Relaxed structures: Cu3N

A uniaxial stress strained Cu3N along [001]. Positive strain is tensile. The atoms and the rest of the lattice relaxed, so that the only stress is the imposed one.

Cu3N (Pm-3m), relaxed in PBEsol (GPAW):
{"group": "Pm-3m", "cell": {"a": 3.786}, "sites": [["Cu", "3d", 0, 0, 0.5], ["N", "1a", 0, 0, 0]]}

Cu3N (Pm-3m), relaxed in PBEsol+U (Quantum ESPRESSO) (doubtful):
{"group": "Pm-3m", "cell": {"a": 3.802}, "sites": [["Cu", "3d", 0, 0, 0.5], ["N", "1a", 0, 0, 0]]}

Cu3N (Pm-3m), relaxed in AM05 (SIESTA):
{"group": "Pm-3m", "cell": {"a": 3.786}, "sites": [["Cu", "3d", 0, 0, 0.5], ["N", "1a", 0, 0, 0]]}

Cu3N (Pm-3m), -1.2% uniaxial strain along [001], relaxed in PBEsol (GPAW):
{"group": "P4/mmm", "cell": {"a": 3.794, "c": 3.74}, "sites": [["Cu", "1b", 0, 0, 0.5], ["Cu", "2f", 0, 0.5, 0], ["N", "1a", 0, 0, 0]]}

Cu3N (Pm-3m), -1.2% uniaxial strain along [001], relaxed in AM05 (SIESTA):
{"group": "P4/mmm", "cell": {"a": 3.795, "c": 3.74}, "sites": [["Cu", "1b", 0, 0, 0.5], ["Cu", "2f", 0, 0.5, 0], ["N", "1a", 0, 0, 0]]}

Cu3N (Pm-3m), -2.4% uniaxial strain along [001], relaxed in PBEsol (GPAW):
{"group": "P4/mmm", "cell": {"a": 3.803, "c": 3.695}, "sites": [["Cu", "1b", 0, 0, 0.5], ["Cu", "2f", 0, 0.5, 0], ["N", "1a", 0, 0, 0]]}

Cu3N (Pm-3m), -2.4% uniaxial strain along [001], relaxed in AM05 (SIESTA):
{"group": "P4/mmm", "cell": {"a": 3.803, "c": 3.695}, "sites": [["Cu", "1b", 0, 0, 0.5], ["Cu", "2f", 0, 0.5, 0], ["N", "1a", 0, 0, 0]]}

Cu3N (Pm-3m), -3.6% uniaxial strain along [001], relaxed in PBEsol (GPAW):
{"group": "P4/mmm", "cell": {"a": 3.812, "c": 3.65}, "sites": [["Cu", "1b", 0, 0, 0.5], ["Cu", "2f", 0, 0.5, 0], ["N", "1a", 0, 0, 0]]}

Cu3N (Pm-3m), -3.6% uniaxial strain along [001], relaxed in PBEsol+U (Quantum ESPRESSO) (doubtful):
{"group": "P4/mmm", "cell": {"a": 3.821, "c": 3.666}, "sites": [["Cu", "1b", 0, 0, 0.5], ["Cu", "2f", 0, 0.5, 0], ["N", "1a", 0, 0, 0]]}

Cu3N (Pm-3m), -3.6% uniaxial strain along [001], relaxed in r2SCAN (VASP):
{"group": "P4/mmm", "cell": {"a": 3.822, "c": 3.658}, "sites": [["Cu", "1b", 0, 0, 0.5], ["Cu", "2f", 0, 0.5, 0], ["N", "1a", 0, 0, 0]]}

Cu3N (Pm-3m), -3.6% uniaxial strain along [001], relaxed in AM05 (SIESTA):
{"group": "P4/mmm", "cell": {"a": 3.812, "c": 3.65}, "sites": [["Cu", "1b", 0, 0, 0.5], ["Cu", "2f", 0, 0.5, 0], ["N", "1a", 0, 0, 0]]}

Cu3N (Pm-3m), -3.6% uniaxial strain along [001], other dimensions held, relaxed in PBEsol (GPAW):
{"group": "P4/mmm", "cell": {"a": 3.786, "c": 3.65}, "sites": [["Cu", "1b", 0, 0, 0.5], ["Cu", "2f", 0, 0.5, 0], ["N", "1a", 0, 0, 0]]}

Cu3N (Pm-3m), -3.6% uniaxial strain along [001], other dimensions held, relaxed in AM05 (SIESTA):
{"group": "P4/mmm", "cell": {"a": 3.786, "c": 3.65}, "sites": [["Cu", "1b", 0, 0, 0.5], ["Cu", "2f", 0, 0.5, 0], ["N", "1a", 0, 0, 0]]}
